Relaxed structures: Al4ZrC4

Hydrostatic pressure was applied to Al4ZrC4. The atoms and the lattice relaxed at each pressure.

Al4ZrC4 (P-3m1), at 4 GPa, relaxed in r2SCAN:
{"group": "P-3m1", "cell": {"a": 3.318, "c": 21.831}, "sites": [["Al", "2c", 0, 0, 0.1664], ["Al", "2c", 0, 0, 0.352], ["Al", "2d", "1/3", "2/3", 0.5451], ["Al", "2d", "1/3", "2/3", 0.7313], ["C", "1a", 0, 0, 0], ["C", "1b", 0, 0, 0.5], ["C", "2c", 0, 0, 0.2544], ["C", "2d", "1/3", "2/3", 0.6323], ["C", "2d", "1/3", "2/3", 0.8743], ["Zr", "2d", "1/3", "2/3", 0.0619]]}

Al4ZrC4 (P-3m1), at 4 GPa, relaxed in PBE:
{"group": "P-3m1", "cell": {"a": 3.329, "c": 21.913}, "sites": [["Al", "2c", 0, 0, 0.1653], ["Al", "2c", 0, 0, 0.3517], ["Al", "2d", "1/3", "2/3", 0.5453], ["Al", "2d", "1/3", "2/3", 0.7324], ["C", "1a", 0, 0, 0], ["C", "1b", 0, 0, 0.5], ["C", "2c", 0, 0, 0.2537], ["C", "2d", "1/3", "2/3", 0.6327], ["C", "2d", "1/3", "2/3", 0.8749], ["Zr", "2d", "1/3", "2/3", 0.0614]]}

Al4ZrC4 (P-3m1), at 8 GPa, relaxed in r2SCAN:
{"group": "P-3m1", "cell": {"a": 3.297, "c": 21.682}, "sites": [["Al", "2c", 0, 0, 0.1666], ["Al", "2c", 0, 0, 0.3522], ["Al", "2d", "1/3", "2/3", 0.545], ["Al", "2d", "1/3", "2/3", 0.7312], ["C", "1a", 0, 0, 0], ["C", "1b", 0, 0, 0.5], ["C", "2c", 0, 0, 0.2546], ["C", "2d", "1/3", "2/3", 0.6322], ["C", "2d", "1/3", "2/3", 0.874], ["Zr", "2d", "1/3", "2/3", 0.0621]]}

Al4ZrC4 (P-3m1), at 8 GPa, relaxed in PBE:
{"group": "P-3m1", "cell": {"a": 3.307, "c": 21.753}, "sites": [["Al", "2c", 0, 0, 0.1655], ["Al", "2c", 0, 0, 0.3519], ["Al", "2d", "1/3", "2/3", 0.5452], ["Al", "2d", "1/3", "2/3", 0.7323], ["C", "1a", 0, 0, 0], ["C", "1b", 0, 0, 0.5], ["C", "2c", 0, 0, 0.2539], ["C", "2d", "1/3", "2/3", 0.6326], ["C", "2d", "1/3", "2/3", 0.8746], ["Zr", "2d", "1/3", "2/3", 0.0616]]}

Al4ZrC4 (P-3m1), at 12 GPa, relaxed in r2SCAN:
{"group": "P-3m1", "cell": {"a": 3.278, "c": 21.545}, "sites": [["Al", "2c", 0, 0, 0.1667], ["Al", "2c", 0, 0, 0.3523], ["Al", "2d", "1/3", "2/3", 0.5449], ["Al", "2d", "1/3", "2/3", 0.7312], ["C", "1a", 0, 0, 0], ["C", "1b", 0, 0, 0.5], ["C", "2c", 0, 0, 0.2548], ["C", "2d", "1/3", "2/3", 0.6321], ["C", "2d", "1/3", "2/3", 0.8737], ["Zr", "2d", "1/3", "2/3", 0.0622]]}

Al4ZrC4 (P-3m1), at 12 GPa, relaxed in PBE:
{"group": "P-3m1", "cell": {"a": 3.287, "c": 21.607}, "sites": [["Al", "2c", 0, 0, 0.1657], ["Al", "2c", 0, 0, 0.352], ["Al", "2d", "1/3", "2/3", 0.5451], ["Al", "2d", "1/3", "2/3", 0.7323], ["C", "1a", 0, 0, 0], ["C", "1b", 0, 0, 0.5], ["C", "2c", 0, 0, 0.2541], ["C", "2d", "1/3", "2/3", 0.6325], ["C", "2d", "1/3", "2/3", 0.8743], ["Zr", "2d", "1/3", "2/3", 0.0617]]}

Al4ZrC4 (P-3m1), at 16 GPa, relaxed in r2SCAN:
{"group": "P-3m1", "cell": {"a": 3.26, "c": 21.417}, "sites": [["Al", "2c", 0, 0, 0.1669], ["Al", "2c", 0, 0, 0.3525], ["Al", "2d", "1/3", "2/3", 0.5449], ["Al", "2d", "1/3", "2/3", 0.7311], ["C", "1a", 0, 0, 0], ["C", "1b", 0, 0, 0.5], ["C", "2c", 0, 0, 0.255], ["C", "2d", "1/3", "2/3", 0.6321], ["C", "2d", "1/3", "2/3", 0.8734], ["Zr", "2d", "1/3", "2/3", 0.0623]]}

Al4ZrC4 (P-3m1), at 16 GPa, relaxed in PBE:
{"group": "P-3m1", "cell": {"a": 3.269, "c": 21.471}, "sites": [["Al", "2c", 0, 0, 0.1658], ["Al", "2c", 0, 0, 0.3521], ["Al", "2d", "1/3", "2/3", 0.545], ["Al", "2d", "1/3", "2/3", 0.7322], ["C", "1a", 0, 0, 0], ["C", "1b", 0, 0, 0.5], ["C", "2c", 0, 0, 0.2543], ["C", "2d", "1/3", "2/3", 0.6325], ["C", "2d", "1/3", "2/3", 0.874], ["Zr", "2d", "1/3", "2/3", 0.0618]]}
